Monoclinic Hf4ZrAl2C7 from first principles

This crystal was modelled from Hf4ZrTi2C7 (Cm; itself made from HfC by substitution) by replacing Ti by Al.

Method
Structure relaxed by r2SCAN in the program VASP. Relaxed separately: PBEsol (VASP) and the machine-learned potential PET-OMat-S.

Computing times, on virtual CPUs of a shared server
Method | k-points | One run
r2SCAN (VASP) | 10×10×5 | 2.5 min on 12 CPUs
PBEsol (VASP) | 10×10×5 | 2.5 min on 6 CPUs
PET-OMat-S | n/a | under 1 s on 1 CPU
One run is the wall time to compute the 14-atom cell from scratch, at fixed geometry with those k-points, plus any analysis of its bands, orbitals and charges, which differs between methods.

The density of states is a broadened average over interpolated bands, and can be 20% or more from the value at the Fermi level itself. The orbitals' densities at the program's own Fermi level add up to more than the r2SCAN density of states. Two such values in three are over 10% too low, and some by half. The formation energy's elemental references include diamond-cubic C.

Structure
data_Hf4ZrAl2C7
_symmetry_space_group_name_H-M 'Cm'
_symmetry_Int_Tables_number 8
_cell_length_a 14.193
_cell_length_b 3.247
_cell_length_c 7.811
_cell_angle_alpha 90
_cell_angle_beta 112.08
_cell_angle_gamma 90
loop_
_atom_site_label
_atom_site_fract_x
_atom_site_fract_y
_atom_site_fract_z
C1 0.8576 0 0.0701
C2 0.2884 0 0.3699
C3 0.7134 0 0.634
C4 0.1421 0 0.9258
C5 0.5703 0 0.2172
C6 0.0008 0 0.4989
C7 0.4281 0 0.7812
Al1 0.8575 0 0.5735
Al2 0.1421 0 0.4294
Zr1 0.7159 0 0.1598
Hf1 0.9997 0 0.9989
Hf2 0.4285 0 0.2898
Hf3 0.284 0 0.8423
Hf4 0.5716 0 0.7092

Stability
At 0 K, PET-OMat-S finds no imaginary vibration in a supercell of 56 atoms.

Properties
Method | Formation energy (eV/atom) | Volume per atom (Å³) | Bulk modulus (GPa) | Density of states within 0.4 eV of E_F (states/eV per atom)
r2SCAN | −0.605 | 11.91 | n/a | 0.34
PBEsol | −0.477 | 11.71 | n/a | 0.36
PET-OMat-S | −0.468 | 11.97 | 206 | n/a

It has no band gap in r2SCAN, and the states at the Fermi level are mainly C p.